Ti6Ga2BC (C2/m)

This crystal was built from Ti3GaC (Cmcm) by replacing 50% of the C by B in an ordered pattern.

Our DFT code relaxed the cell in r2SCAN, with our DFT code's soft PAW datasets, plane waves to 500 eV, Gaussian smearing of 0.1 eV. A copy was also relaxed with the hybrid HSE06 (our DFT code), PBEsol (our DFT code) and the machine-learned potential PET-OMAD-S.

Computing times, on virtual CPUs of a shared AMD EPYC server
Method | k-points | One run
r2SCAN (our DFT code) | 10×10×4 | 2 min on 1 CPU
PBEsol (our DFT code) | 10×10×4 | 68 s on 1 CPU
MS-PBEl (VASP) | 10×10×4 | not given
r2SCAN+SOC (our DFT code) | 10×10×4 | 3.1 min on 12 CPUs
HSE12 (our DFT code) | 10×10×4 | 91 s on 8 CPUs
HSE06 (our DFT code) | 10×10×4 | 82 s on 8 CPUs
PET-OMAD-S | n/a | under 1 s on 1 CPU
One run is the wall time to compute the 10-atom cell from scratch, at fixed geometry with those k-points, plus any analysis of its bands, orbitals and charges, which differs between methods.

The formation energy's elemental references include diamond-cubic C. HSE06 tends to make a metal's bands too wide and its moments too large, so a GGA is often nearer to measurement. The density of states is a broadened average over interpolated bands, and can be 20% or more from the value at the Fermi level itself.

The crystal is monoclinic (C2/m). Its primitive cell in POSCAR format:
Ti6Ga2BC
1.0
0.0079 1.5878 -5.3305
-0.0079 1.5878 5.3305
8.5169 0 -0.0127
B C Ti Ga
1 1 6 2
Direct
0 0 0
0 0 0.5
0.9606 0.0394 0.2541
0.0394 0.9606 0.7459
0.6337 0.3663 0.0428
0.3663 0.6337 0.9572
0.3718 0.6282 0.5374
0.6282 0.3718 0.4626
0.2494 0.7506 0.2533
0.7506 0.2494 0.7467

At 0 K, r2SCAN finds no imaginary vibration at the zone centre.

Property | r2SCAN | HSE06 | PBEsol | PET-OMAD-S
Formation energy (eV/atom) | −0.652 | −0.656 | −0.603 | −0.608
Volume per atom (Å³) | 14.42 | 14.29 | 14.10 | 14.12
Bulk modulus (GPa) | n/a | 152 | 147 | 134
Density of states within 0.4 eV of E_F (states/eV per atom) | 0.63 | 0.45 | 0.72 | n/a
Shear modulus (GPa) | n/a | 114 | 100 | 87
Debye temperature from elasticity (K) | n/a | 633 | 593 | 554

It has no band gap in r2SCAN, and the states at the Fermi level are mainly Ti d. It has none in HSE12 or HSE06 either.